Rb2NbSeI2Br3 (Fmm2)

This crystal was derived from Rb2NbSeCl5 (I4mm) by replacing 60% of the Cl by Br in an ordered pattern, then replacing Cl by I.

Structure relaxed by r2SCAN in our DFT code. Relaxed separately: the hybrid HSE06 (VASP), PBEsol (our DFT code) and the machine-learned potential PET-MAD-S 1.6.

Computing times, on virtual CPUs of a shared AMD EPYC server
Method | k-points | One run
r2SCAN (our DFT code) | 5×5×5 | 2 min on 1 CPU
PBEsol (our DFT code) | 5×5×5 | 68 s on 1 CPU
mBEEF (VASP) | 5×5×5 | not given
r2SCAN+D3(BJ)-ATM (our DFT code) | 5×5×5 | 2.1 min on 2 CPUs
HISS (our DFT code) | 2×2×2 | 81 s on 1 CPU
HSE06 (VASP) | 2×2×2 | not given
PET-MAD-S 1.6 | n/a | under 1 s on 1 CPU
One run is the wall time to compute the 9-atom cell from scratch, at fixed geometry with those k-points, plus any analysis of its bands, orbitals and charges, which differs between methods. Semilocal runs correct the energies, forces and stresses of HISS (our DFT code) and HSE06 (VASP) for a coarse k-mesh, and a single run's time leaves them out.

Spin-orbit coupling is left out of the properties listed below, though the crystal holds I. The formation energy's elemental references include the Br2 molecule and the I2 molecule. The HSE06 k-mesh is coarse, which can put its gap about 0.05 eV off.

Method | Band gap (eV) | Formation energy (eV/atom) | Volume per atom (Å³) | Highest TO phonon at Γ (cm⁻¹)
r2SCAN | 1.08 | −1.431 | 36.45 | 344
HSE06 | 1.85 | −1.302 | 37.60 | 357
PBEsol | 0.69 | −1.256 | 34.28 | 337
PET-MAD-S 1.6 | n/a | −1.434 | 35.64 | 341

In r2SCAN the gap is nearly direct; the valence edge is mainly I p and Br p; the conduction edge is mainly Nb d.

At 0 K, r2SCAN finds a vibration that is very soft or unstable.

The crystal is orthorhombic (Fmm2). Its primitive cell in fractional coordinates:
a, b, c = 7.801, 7.801, 7.7 Å; α, β, γ = 120.22°, 120.22°, 90.36°
Br 0.4774 0.4774 0
Br 0.4876 0.4876 0.4737
Br 0.0139 0.0139 0.5263
I 0.5059 0.9964 0
I 0.9964 0.5059 0
Se 0.0143 0.0143 0
Rb 0.5009 0.0009 0.5
Rb 0.0009 0.5009 0.5
Nb 0.2252 0.2252 0

Nb has 3 Br at 2.57 to 2.77, 2 I at 2.83 and 1 Se at 2.32 Å.